Monoclinic Pd6CuGa5 from first principles

The starting structure is a calculated one from the Alexandria database (agm006136452).

How was it computed?
We optimised the atoms and lattice with plane-wave r2SCAN in our DFT code, keeping the symmetry. We then ran the hybrid HSE06 (our DFT code) on the result. For comparison we relaxed it with PBEsol (our DFT code) and the machine-learned potential PET-MAD-S 1.6.

Computing times, on virtual CPUs of a shared AMD EPYC server
Method | k-points | One run
r2SCAN (our DFT code) | 9×5×6 | 2.4 min on 1 CPU
r2SCAN (GPAW) | 9×5×6 | not given
PBEsol (our DFT code) | 9×5×6 | 90 s on 1 CPU
r2SCAN (our DFT code, second run) | 9×5×6 | 77 s on 1 CPU
HSE06 (our DFT code) | 9×5×6 | 54 s on 12 CPUs
HSE12s (our DFT code) | 9×5×6 | 63 s on 12 CPUs
PET-MAD-S 1.6 | n/a | under 1 s on 1 CPU
One run is the wall time to compute the 12-atom cell from scratch, at fixed geometry with those k-points, plus any analysis of its bands, orbitals and charges, which differs between methods.

The relaxed crystal lies within 0.1 Å of the higher symmetry Cmmm. In a test of crystals so near a higher symmetry, about one in twenty had stopped over 1 meV per atom short of its minimum. HSE06 tends to make a metal's bands too wide and its moments too large, so a GGA is often nearer to measurement. The density of states is a broadened average over interpolated bands, and can be 20% or more from the value at the Fermi level itself.

Where are the atoms?
The crystal is monoclinic (P2/m). Its primitive cell in POSCAR format:
Pd6CuGa5
1.0
4.1202 0 -0.0208
0 6.6742 0
-2.0011 0 6.2489
Cu Ga Pd
1 5 6
Direct
0.5 0 0
0.5 0.5 0
0.1505 0 0.3001
0.8495 0 0.6999
0.174 0.5 0.3471
0.826 0.5 0.6529
0 0.2776 0
0 0.7224 0
0.3301 0.2368 0.6609
0.6699 0.7632 0.3391
0.6699 0.2368 0.3391
0.3301 0.7632 0.6609

What does the calculation predict?
Property | r2SCAN | HSE06 | PBEsol | PET-MAD-S 1.6
Formation energy (eV/atom) | −0.540 | n/a | −0.566 | −0.564
Volume per atom (Å³) | 14.30 | n/a | 14.09 | 14.24
Bulk modulus (GPa) | n/a | n/a | n/a | 131
Density of states within 0.4 eV of E_F (states/eV per atom) | 0.38 | 0.31 | 0.41 | n/a
Highest phonon at Γ (cm⁻¹) | n/a | n/a | 238 | 233

It has no band gap in r2SCAN. It has none in HSE06 or HSE12s either.

What is known of its stability?
At 0 K, PET-MAD-S 1.6 finds no imaginary vibration in a supercell of 48 atoms.